Computed properties of HgZn3Se2Te2 (Pmm2)

The starting structure is that of ZnTe (F-43m), with 1/2 of the Te replaced by Se and 1/4 of the Zn replaced by Hg in one ordered arrangement.

PBEsol: plane-wave DFT (VASP), gave the structure
PBE0@PBE: hybrid DFT (GPAW), at the PBEsol geometry
PET-MAD-S 1.6+D3(BJ): machine-learned potential, relaxed for itself

Computing times, on virtual CPUs of a shared server
Method | k-points | One run
PBEsol (VASP) | 6×6×2 | not given
r2SCAN (GPAW) | 6×6×2 | 5.3 min on 8 CPUs
PBE0@PBE (GPAW) | 3×3×1 | 52 s on 2 CPUs
PET-MAD-S 1.6+D3(BJ) | n/a | under 1 s on 1 CPU
One run is the wall time to compute the 8-atom cell from scratch, at fixed geometry with those k-points, plus any analysis of its bands, orbitals and charges, which differs between methods.

Spin-orbit coupling is left out of the properties listed below, though the crystal holds Hg and Te.

The crystal is orthorhombic (Pmm2). Its primitive cell in JSON:
{"lattice_angstrom": [[4.2106, 0.0, 0.0], [0.0, 4.2312, 0.0], [0.0, 0.0, 11.971]], "species": ["Zn", "Zn", "Zn", "Se", "Se", "Te", "Te", "Hg"], "fractional": [[0.0, 0.0, 0.2476], [0.0, 0.0, 0.7696], [0.5, 0.5, 0.9911], [0.5, 0.0, 0.3569], [0.5, 0.0, 0.8808], [0.0, 0.5, 0.6427], [0.0, 0.5, 0.1198], [0.5, 0.5, 0.4915]]}

Property | Method and value
Band gap (eV) | PBEsol gives 0.26, PBE0@PBE gives 1.91
Formation energy (eV/atom) | PBEsol gives −0.411, PET-MAD-S 1.6+D3(BJ) gives −0.561
Volume per atom (Å³) | PBEsol gives 26.66, PET-MAD-S 1.6+D3(BJ) gives 26.68
Bulk modulus (GPa) | PBEsol gives 54, PET-MAD-S 1.6+D3(BJ) gives 53
Shear modulus (GPa) | PBEsol gives 22, PET-MAD-S 1.6+D3(BJ) gives 23

The PBEsol gap is so narrow that the bands may be crossed or inverted.

At 0 K, PBEsol finds no imaginary vibration at the zone centre.